Relaxed structures: In3N2P

In In3N2P, one In atom in 12 (site 3 of 3) was replaced by Mg or Cd. All runs used one cell of 24 atoms, in which the atoms and the lattice relaxed.

In3N2P (Cmc21), relaxed in r2SCAN:
{"group": "Cmc2_1", "cell": {"a": 3.74, "b": 19.609, "c": 6.07}, "sites": [["In", "4a", 0, 0.1263, 0.4814], ["In", "4a", 0, 0.2246, 0.9811], ["In", "4a", 0, 0.4285, 0.5348], ["N", "4a", 0, 0.1234, 0.1244], ["N", "4a", 0, 0.2294, 0.6132], ["P", "4a", 0, 0.444, 0.1252]]}

In3N2P (Cmc21), relaxed in r2SCAN+D3(BJ)-ATM:
{"group": "Cmc2_1", "cell": {"a": 3.732, "b": 19.539, "c": 6.051}, "sites": [["In", "4a", 0, 0.1263, 0.4815], ["In", "4a", 0, 0.2246, 0.9807], ["In", "4a", 0, 0.4286, 0.5352], ["N", "4a", 0, 0.1233, 0.1243], ["N", "4a", 0, 0.2296, 0.613], ["P", "4a", 0, 0.444, 0.1253]]}

Mg substituting for In (site 3 of 3) in In3N2P (Cmc21), 1 in 12, relaxed in r2SCAN:
24
Lattice="-3.6283 0.0007 6.0822 -3.6281 -0.0013 -6.0821 -1.8148 -9.9547 -0.0017" pbc="T T T"
N -5.434 -7.47 -5.334
In -5.423 -7.403 -3.172
In -3.632 -4.43 -3.153
In -5.444 -1.448 -2.854
N -5.446 -5.417 -2.352
P -7.258 -8.88 -2.286
P -3.626 -8.922 -2.322
N -3.626 -2.469 -2.286
In -7.211 -2.526 -0.152
In -3.674 -2.53 -0.151
In -5.449 -5.488 -0.124
In -1.809 -5.477 -0.122
In -3.628 -8.502 0.146
In -7.257 -8.582 0.207
N -7.256 -4.525 0.696
N -3.63 -4.533 0.691
P -1.816 -1.064 0.743
N -5.451 -7.473 0.752
P -5.442 -1.089 0.908
In -5.461 -7.393 2.914
In -3.626 -4.43 2.924
Mg -5.443 -1.541 3.376
N -5.44 -5.402 3.732
N -3.632 -2.469 3.794

Mg substituting for In (site 3 of 3) in In3N2P (Cmc21), 1 in 12, relaxed in PBEsol:
24
Lattice="-3.609 -0.0042 6.0558 -3.6089 0.003 -6.0557 -1.806 -9.9426 0.0059" pbc="T T T"
In -5.395 -7.398 -3.153
In -3.615 -4.43 -3.135
In -5.415 -1.451 -2.856
P -7.221 -8.885 -2.278
P -3.605 -8.926 -2.318
N -5.418 -5.418 -2.336
N -3.616 -2.473 -2.272
In -5.42 -5.479 -0.121
In -1.8 -5.462 -0.118
In -7.16 -2.519 -0.142
In -3.67 -2.523 -0.141
In -3.608 -8.482 0.14
In -7.219 -8.566 0.204
N -1.796 -7.452 0.746
N -7.217 -4.514 0.7
N -3.612 -4.521 0.694
P -1.807 -1.05 0.725
N -5.422 -7.458 0.751
P -5.414 -1.066 0.93
In -5.432 -7.387 2.908
In -3.605 -4.434 2.915
Mg -5.414 -1.555 3.388
N -5.411 -5.401 3.722
N -3.605 -2.478 3.782

Mg substituting for In (site 3 of 3) in In3N2P (Cmc21), 1 in 12, relaxed in r2SCAN+D3(BJ)-ATM:
24
Lattice="-3.6159 0.0006 6.0641 -3.6157 -0.0013 -6.064 -1.8088 -9.9291 -0.0016" pbc="T T T"
N -5.415 -7.45 -5.319
In -5.405 -7.386 -3.162
In -3.619 -4.419 -3.145
In -5.425 -1.443 -2.848
P -7.233 -8.861 -2.279
P -3.613 -8.906 -2.318
N -5.427 -5.404 -2.345
N -3.614 -2.463 -2.28
In -7.185 -2.517 -0.15
In -5.43 -5.474 -0.125
In -1.803 -5.462 -0.124
In -3.664 -2.522 -0.149
In -3.615 -8.48 0.143
In -7.232 -8.562 0.206
N -5.432 -7.453 0.749
N -7.231 -4.512 0.694
N -3.618 -4.521 0.689
P -1.81 -1.058 0.739
P -5.423 -1.083 0.913
In -5.443 -7.376 2.906
In -3.614 -4.42 2.914
Mg -5.424 -1.537 3.372
N -5.421 -5.389 3.721
N -3.619 -2.463 3.783

Cd substituting for In (site 3 of 3) in In3N2P (Cmc21), 1 in 12, relaxed in r2SCAN:
24
Lattice="-3.6545 -0.0032 6.0984 -3.6543 0.002 -6.0983 -1.8287 -9.9808 0.004" pbc="T T T"
N -5.476 -7.487 -5.34
In -5.465 -7.429 -3.175
In -3.664 -4.466 -3.154
In -5.484 -1.445 -2.839
N -5.487 -5.448 -2.35
P -7.315 -8.892 -2.299
P -3.647 -8.896 -2.293
N -3.722 -2.526 -2.264
In -5.485 -5.499 -0.122
In -1.826 -5.493 -0.115
In -7.287 -2.549 -0.138
In -3.678 -2.549 -0.138
In -7.308 -8.563 0.194
In -3.655 -8.528 0.181
N -7.309 -4.552 0.707
N -3.656 -4.554 0.702
N -5.488 -7.488 0.762
P -5.483 -1.069 0.805
P -1.829 -1.077 0.769
In -5.498 -7.407 2.927
In -3.647 -4.468 2.94
Cd -5.482 -1.454 3.287
N -5.479 -5.414 3.751
N -3.59 -2.53 3.835

Cd substituting for In (site 3 of 3) in In3N2P (Cmc21), 1 in 12, relaxed in PBEsol:
24
Lattice="-3.6318 -0.0045 6.0757 -3.6316 0.0035 -6.0756 -1.8171 -9.957 0.0064" pbc="T T T"
N -5.441 -7.46 -5.319
In -5.428 -7.416 -3.158
In -3.64 -4.458 -3.142
In -5.45 -1.445 -2.833
P -7.27 -8.884 -2.291
P -3.624 -8.905 -2.288
N -5.452 -5.438 -2.338
N -3.69 -2.519 -2.256
In -5.451 -5.481 -0.121
In -1.814 -5.475 -0.114
In -7.241 -2.536 -0.134
In -3.656 -2.537 -0.133
In -7.263 -8.538 0.191
In -3.633 -8.501 0.176
N -7.263 -4.533 0.708
N -3.634 -4.536 0.704
N -5.454 -7.464 0.761
P -5.448 -1.052 0.815
P -1.817 -1.059 0.767
In -5.467 -7.396 2.92
In -3.625 -4.463 2.929
Cd -5.448 -1.462 3.273
N -5.445 -5.408 3.741
N -3.575 -2.526 3.819

Cd substituting for In (site 3 of 3) in In3N2P (Cmc21), 1 in 12, relaxed in r2SCAN+D3(BJ)-ATM:
24
Lattice="-3.6417 -0.0029 6.0814 -3.6414 0.0016 -6.0812 -1.8226 -9.9553 0.0035" pbc="T T T"
N -5.456 -7.467 -5.326
In -5.445 -7.413 -3.166
In -3.651 -4.456 -3.147
In -5.465 -1.439 -2.831
P -7.29 -8.872 -2.293
P -3.633 -8.879 -2.287
N -5.468 -5.435 -2.344
N -3.708 -2.521 -2.258
In -5.466 -5.485 -0.124
In -1.819 -5.479 -0.116
In -7.262 -2.541 -0.136
In -3.665 -2.541 -0.136
In -7.282 -8.542 0.193
In -3.643 -8.507 0.18
N -7.283 -4.54 0.705
N -3.644 -4.542 0.701
N -5.469 -7.468 0.759
P -5.464 -1.063 0.804
P -1.823 -1.07 0.768
In -5.479 -7.389 2.919
In -3.635 -4.457 2.93
Cd -5.463 -1.451 3.279
N -5.46 -5.401 3.741
N -3.578 -2.524 3.824
